Relaxed structures: TaNb6N7

In TaNb6N7, every Nb atom was replaced by V, Ru or W. Each began in the structure of TaNb6N7, and the atoms and the lattice relaxed within its symmetry.

TaNb6N7 (R-3), unstable to distortion according to a learned potential, relaxed in PBEsol:
{"group": "R-3", "cell": {"a": 8.224, "c": 7.542}, "sites": [["N", "3b", 0, 0, 0.5], ["N", "18f", 0.0404, 0.8153, 0.1684], ["Nb", "18f", 0.0437, 0.8011, 0.6561], ["Ta", "3a", 0, 0, 0]]}

TaRu6N7 (R-3), held on the lattice of TaNb6N7, relaxed in PBEsol:
{"group": "R-3", "cell": {"a": 8.224, "c": 7.542}, "sites": [["N", "3b", 0, 0, 0.5], ["N", "18f", 0.0179, 0.7915, 0.1376], ["Ru", "18f", 0.0468, 0.7739, 0.6098], ["Ta", "3a", 0, 0, 0]]}
